Relaxed structures: BaRh2In5

The outermost plane of In on both faces of a (010) film of BaRh2In5 was replaced by Mg, Zn or Ga. The film has 16 atoms in its cell. They relaxed, at the in-plane lattice that an earlier step gave it.

A (010) film of BaRh2In5, about 8 Å thick (on the ordered crystal's own axes), relaxed in PBEsol:
16
Lattice="4.3441 0 0 0 11.0838 0 0 0 19.9611" pbc="T T F"
In 2.172 2.27 6.576
In 2.172 8.814 6.576
In 0 0 7.607
Rh 0 2.558 8.024
Rh 0 8.525 8.024
Ba 2.172 5.542 8.092
In 2.172 1.681 9.601
In 2.172 9.403 9.601
In 0 3.861 10.36
In 0 7.222 10.36
Ba 0 0 11.869
Rh 2.172 2.983 11.937
Rh 2.172 8.1 11.937
In 2.172 5.542 12.354
In 0 3.272 13.385
In 0 7.812 13.385

A (010) film of BaRh2In5, about 8 Å thick (on the ordered crystal's own axes), relaxed in r2SCAN:
16
Lattice="4.3441 0 0 0 11.0838 0 0 0 19.9611" pbc="T T F"
In 2.172 2.348 6.535
In 2.172 8.736 6.535
In 0 0 7.573
Rh 0 2.541 7.986
Rh 0 8.543 7.986
Ba 2.172 5.542 8.067
In 2.172 1.694 9.603
In 2.172 9.39 9.603
In 0 3.848 10.358
In 0 7.236 10.358
Ba 0 0 11.894
Rh 2.172 3.001 11.976
Rh 2.172 8.083 11.976
In 2.172 5.542 12.388
In 0 3.194 13.426
In 0 7.89 13.426

A (010) film of BaRh2In5, about 8 Å thick (on the ordered crystal's own axes), with Mg for the outermost In, relaxed in PBEsol:
16
Lattice="4.3441 0 0 0 11.0838 0 0 0 19.8088" pbc="T T F"
Mg 2.172 2.176 6.568
Mg 2.172 8.908 6.568
In 0 0 7.569
Rh 0 2.547 8.011
Rh 0 8.536 8.011
Ba 2.172 5.542 8.073
In 2.172 1.684 9.477
In 2.172 9.399 9.477
In 0 3.857 10.332
In 0 7.226 10.332
Ba 0 0 11.736
Rh 2.172 2.994 11.798
Rh 2.172 8.089 11.798
In 2.172 5.542 12.24
Mg 0 3.366 13.241
Mg 0 7.718 13.241

A (010) film of BaRh2In5, about 8 Å thick (on the ordered crystal's own axes), with Mg for the outermost In, relaxed in r2SCAN:
16
Lattice="4.3441 0 0 0 11.0838 0 0 0 19.8088" pbc="T T F"
Mg 2.172 2.161 6.545
Mg 2.172 8.923 6.545
In 0 0 7.51
Rh 0 2.54 7.983
Ba 2.172 5.542 7.99
Rh 0 8.544 7.983
In 2.172 1.692 9.484
In 2.172 9.392 9.484
In 0 3.85 10.325
In 0 7.234 10.325
Ba 0 0 11.819
Rh 2.172 3.002 11.826
Rh 2.172 8.082 11.826
In 2.172 5.542 12.299
Mg 0 3.381 13.264
Mg 0 7.703 13.264

A (010) film of BaRh2In5, about 8 Å thick (on the ordered crystal's own axes), with Zn for the outermost In, relaxed in PBEsol:
16
Lattice="4.3441 0 0 0 11.0838 0 0 0 19.8088" pbc="T T F"
Zn 2.172 2.29 6.785
Zn 2.172 8.794 6.785
In 0 0 7.461
Rh 0 2.519 7.985
Ba 2.172 5.542 8.012
Rh 0 8.565 7.985
In 2.172 1.68 9.523
In 2.172 9.404 9.523
In 0 3.862 10.286
In 0 7.221 10.286
Ba 0 0 11.796
Rh 2.172 3.023 11.823
Rh 2.172 8.061 11.823
In 2.172 5.542 12.347
Zn 0 3.252 13.023
Zn 0 7.832 13.023

A (010) film of BaRh2In5, about 8 Å thick (on the ordered crystal's own axes), with Zn for the outermost In, relaxed in r2SCAN:
16
Lattice="4.3441 0 0 0 11.0838 0 0 0 19.8088" pbc="T T F"
Zn 2.172 2.254 6.756
Zn 2.172 8.83 6.756
In 0 0 7.367
Ba 2.172 5.542 7.911
Rh 0 2.506 7.95
Rh 0 8.577 7.95
In 2.172 1.69 9.537
In 2.172 9.394 9.537
In 0 3.852 10.271
In 0 7.232 10.271
Ba 0 0 11.898
Rh 2.172 3.036 11.859
Rh 2.172 8.048 11.859
In 2.172 5.542 12.442
Zn 0 3.288 13.053
Zn 0 7.796 13.053

A (010) film of BaRh2In5, about 8 Å thick (on the ordered crystal's own axes), with Ga for the outermost In, relaxed in PBEsol:
16
Lattice="4.3441 0 0 0 11.0838 0 0 0 19.8088" pbc="T T F"
Ga 2.172 2.435 6.834
Ga 2.172 8.648 6.834
In 0 0 7.502
Rh 0 2.516 7.887
Rh 0 8.568 7.887
Ba 2.172 5.542 7.987
In 2.172 1.663 9.6
In 2.172 9.421 9.6
In 0 3.879 10.208
In 0 7.205 10.208
Ba 0 0 11.822
Rh 2.172 3.026 11.922
Rh 2.172 8.058 11.922
In 2.172 5.542 12.307
Ga 0 3.107 12.975
Ga 0 7.977 12.975

A (010) film of BaRh2In5, about 8 Å thick (on the ordered crystal's own axes), with Ga for the outermost In, relaxed in r2SCAN:
16
Lattice="4.3441 0 0 0 11.0838 0 0 0 19.8088" pbc="T T F"
Ga 2.172 2.405 6.809
Ga 2.172 8.679 6.809
In 0 0 7.426
Rh 0 2.507 7.853
Ba 2.172 5.542 7.877
Rh 0 8.577 7.853
In 2.172 1.672 9.611
In 2.172 9.412 9.611
In 0 3.87 10.198
In 0 7.213 10.198
Ba 0 0 11.932
Rh 2.172 3.035 11.956
Rh 2.172 8.049 11.956
In 2.172 5.542 12.383
Ga 0 3.137 13
Ga 0 7.947 13
